Crystal record: SrPtSn (P4/nmm)

SrPtSn was modelled from SrRhSn (P4/nmm; itself a constructed crystal) by replacing Rh by Pt.

How was it computed?
Structure relaxed by r2SCAN in a DFT program. Relaxed separately: the hybrid HSE06.

Computing times, on virtual CPUs of a shared AMD EPYC server
Method | k-points | One run
r2SCAN | 8×8×5 | 47 s on 1 CPU
r2SCAN+SOC | 8×8×5 | 2.8 min on 1 CPU
HISS | 7×7×4 | 51 s on 4 CPUs
HSE06 | 7×7×4 | 48 s on 4 CPUs
One run is the wall time to compute the 6-atom cell from scratch, at fixed geometry with those k-points, plus any analysis of its bands, orbitals and charges, which differs between methods.

A machine-learned potential finds that this structure, once disturbed, distorts and gains at least 25 meV per atom. The plasma energy is the unscreened one, from the bands' slopes on the Fermi surface, which was sampled on a fine grid of its own, and not on the k-mesh. It is not the plasmon's energy, which is shifted by transitions between bands. Among metals that have been measured, Drude fits to optical data mostly come within 10% of such values for simple and noble metals. They are up to about 40% lower for transition metals and their compounds, and lower still for strongly correlated ones. The mean over directions is a root mean square, and can be far from the value in any one direction: here the values in the basal plane and along c differ by a factor of up to 2.0. Spin-orbit coupling can matter with Pt: in tests on metals with 5d elements, it lowered the plasma energy by 5% typically and 17% at most. The product ρλ of resistivity and mean free path follows from the Fermi surface alone, which was sampled on a fine grid of its own, and not on the k-mesh. It assumes one mean free path λ for all electrons, and gives neither ρ nor λ by itself. The smaller it is, the less resistivity a thin film's or wire's surfaces add. As a guide to real films it is rough: among metals that have been measured, fits to resistivity against thickness match it for some, and are larger for most, at times tenfold. The mean over directions is a harmonic one, and can be far from the value in any one direction: here the values in the basal plane and along c differ by a factor of up to 3.6. Spin-orbit coupling can matter with Pt: in tests on W and Pt, it raised ρλ by 10 to 25%. HSE06 tends to make a metal's bands too wide and its moments too large, so a GGA is often nearer to measurement.

What does the calculation predict?
Formation energy (eV/atom): r2SCAN gives −0.797, HSE06 gives −0.799
Volume per atom (Å³): r2SCAN gives 27.05, HSE06 gives 27.18
Drude plasma energy (mean over directions), in eV: r2SCAN gives 4.00
Resistivity times mean free path, ρλ (mean over directions), in 10⁻¹⁶ Ω m²: r2SCAN gives 16.3

It has no band gap in r2SCAN, and the states at the Fermi level are mainly Sn p and Pt d. It has none in HISS or HSE06 either.

What has been measured?
A sample of this composition has been made, with a cell that fits Pnma (quoted by Heletta et al., 2025).

What is known of its stability?
At 0 K, PBEsol in a DFT program finds it unstable, with imaginary vibration at the zone centre (down to 32i cm⁻¹).

Where are the atoms?
The crystal is tetragonal (P4/nmm). Its primitive cell in extended XYZ format, in Å:
6
Lattice="4.7457 0 0 0 4.7457 0 0 0 7.2071" pbc="T T T"
Sr 2.373 0 2.237
Sr 0 2.373 4.97
Pt 0 0 0
Pt 2.373 2.373 0
Sn 2.373 0 5.839
Sn 0 2.373 1.368